Relaxed structures: V3SnO8

Biaxial strain was applied to V3SnO8 in the (100) plane. Positive strain is tensile. Indices refer to the conventional cell of the ordered crystal (P2). The atoms and the rest of the lattice relaxed, so that the only stress is the imposed one.

V3SnO8 (P2), spin-polarized, relaxed in PBEsol (VASP):
{"group": "P2", "cell": {"a": 4.508, "b": 5.518, "c": 4.919, "beta": 90.73}, "sites": [["O", "2e", 0.2324, 0.2937, 0.8279], ["O", "2e", 0.2387, 0.0456, 0.3568], ["O", "2e", 0.2672, 0.5392, 0.3293], ["O", "2e", 0.2862, 0.7686, 0.819], ["Sn", "1a", 0, 0.0006, 0], ["V", "1b", 0, 0.3413, 0.5], ["V", "1c", 0.5, 0.5029, 0], ["V", "1d", 0.5, 0.826, 0.5]]}

V3SnO8 (P2), +0.75% biaxial strain in the (100) plane, spin-polarized, relaxed in r2SCAN (VASP):
{"group": "P2", "cell": {"a": 4.503, "b": 5.55, "c": 4.975, "beta": 90.62}, "sites": [["O", "2e", 0.2316, 0.2945, 0.8297], ["O", "2e", 0.2346, 0.0454, 0.3542], ["O", "2e", 0.266, 0.5364, 0.3297], ["O", "2e", 0.2864, 0.7705, 0.8197], ["Sn", "1a", 0, 0.0012, 0], ["V", "1b", 0, 0.3429, 0.5], ["V", "1c", 0.5, 0.5003, 0], ["V", "1d", 0.5, 0.8266, 0.5]]}

V3SnO8 (P2), +0.75% biaxial strain in the (100) plane, spin-polarized, relaxed in PBEsol (VASP):
{"group": "P2", "cell": {"a": 4.469, "b": 5.559, "c": 4.956, "beta": 90.7}, "sites": [["O", "2e", 0.2328, 0.2943, 0.8275], ["O", "2e", 0.2392, 0.0446, 0.3566], ["O", "2e", 0.2667, 0.5382, 0.3296], ["O", "2e", 0.2856, 0.7691, 0.8188], ["Sn", "1a", 0, 0.0027, 0], ["V", "1b", 0, 0.3401, 0.5], ["V", "1c", 0.5, 0.5047, 0], ["V", "1d", 0.5, 0.825, 0.5]]}

V3SnO8 (P2), +1.5% biaxial strain in the (100) plane, spin-polarized, relaxed in r2SCAN (VASP):
{"group": "P2", "cell": {"a": 4.465, "b": 5.592, "c": 5.012, "beta": 90.61}, "sites": [["O", "2e", 0.2319, 0.2948, 0.8295], ["O", "2e", 0.2353, 0.0446, 0.354], ["O", "2e", 0.2657, 0.5356, 0.3302], ["O", "2e", 0.2857, 0.7708, 0.8196], ["Sn", "1a", 0, 0.003, 0], ["V", "1b", 0, 0.3421, 0.5], ["V", "1c", 0.5, 0.5019, 0], ["V", "1d", 0.5, 0.8261, 0.5]]}

V3SnO8 (P2), +1.5% biaxial strain in the (100) plane, spin-polarized, relaxed in PBEsol (VASP):
{"group": "P2", "cell": {"a": 4.43, "b": 5.6, "c": 4.992, "beta": 90.68}, "sites": [["O", "2e", 0.2334, 0.2948, 0.8273], ["O", "2e", 0.2396, 0.0436, 0.3564], ["O", "2e", 0.2664, 0.5374, 0.33], ["O", "2e", 0.285, 0.7694, 0.8186], ["Sn", "1a", 0, 0.0047, 0], ["V", "1b", 0, 0.3391, 0.5], ["V", "1c", 0.5, 0.5064, 0], ["V", "1d", 0.5, 0.8242, 0.5]]}

V3SnO8 (P2), +2.25% biaxial strain in the (100) plane, spin-polarized, relaxed in r2SCAN (VASP):
{"group": "P2", "cell": {"a": 4.429, "b": 5.633, "c": 5.049, "beta": 90.6}, "sites": [["O", "2e", 0.2322, 0.2951, 0.8292], ["O", "2e", 0.236, 0.0437, 0.3539], ["O", "2e", 0.2653, 0.5348, 0.331], ["O", "2e", 0.285, 0.7711, 0.8195], ["Sn", "1a", 0, 0.0048, 0], ["V", "1b", 0, 0.3414, 0.5], ["V", "1c", 0.5, 0.5037, 0], ["V", "1d", 0.5, 0.8256, 0.5]]}

V3SnO8 (P2), +2.25% biaxial strain in the (100) plane, spin-polarized, relaxed in PBEsol (VASP):
{"group": "P2", "cell": {"a": 4.393, "b": 5.642, "c": 5.029, "beta": 90.65}, "sites": [["O", "2e", 0.2338, 0.2953, 0.827], ["O", "2e", 0.24, 0.0426, 0.3561], ["O", "2e", 0.2659, 0.5366, 0.3304], ["O", "2e", 0.2845, 0.7698, 0.8184], ["Sn", "1a", 0, 0.0064, 0], ["V", "1b", 0, 0.3384, 0.5], ["V", "1c", 0.5, 0.5078, 0], ["V", "1d", 0.5, 0.8237, 0.5]]}

V3SnO8 (P2), +2.25% biaxial strain in the (100) plane, other dimensions held, spin-polarized, relaxed in r2SCAN (VASP):
{"group": "P2", "cell": {"a": 4.539, "b": 5.633, "c": 5.049, "beta": 90.66}, "sites": [["O", "2e", 0.23, 0.296, 0.8299], ["O", "2e", 0.2338, 0.0425, 0.354], ["O", "2e", 0.2657, 0.533, 0.331], ["O", "2e", 0.289, 0.7724, 0.8191], ["Sn", "1a", 0, 0.0026, 0], ["V", "1b", 0, 0.3448, 0.5], ["V", "1c", 0.5, 0.5005, 0], ["V", "1d", 0.5, 0.829, 0.5]]}

V3SnO8 (P2), +2.25% biaxial strain in the (100) plane, other dimensions held, spin-polarized, relaxed in PBEsol (VASP):
{"group": "P2", "cell": {"a": 4.508, "b": 5.642, "c": 5.029, "beta": 90.75}, "sites": [["O", "2e", 0.2302, 0.2961, 0.8273], ["O", "2e", 0.2382, 0.0402, 0.3569], ["O", "2e", 0.2671, 0.5343, 0.3306], ["O", "2e", 0.2889, 0.7709, 0.8184], ["Sn", "1a", 0, 0.0043, 0], ["V", "1b", 0, 0.3437, 0.5], ["V", "1c", 0.5, 0.5055, 0], ["V", "1d", 0.5, 0.8281, 0.5]]}
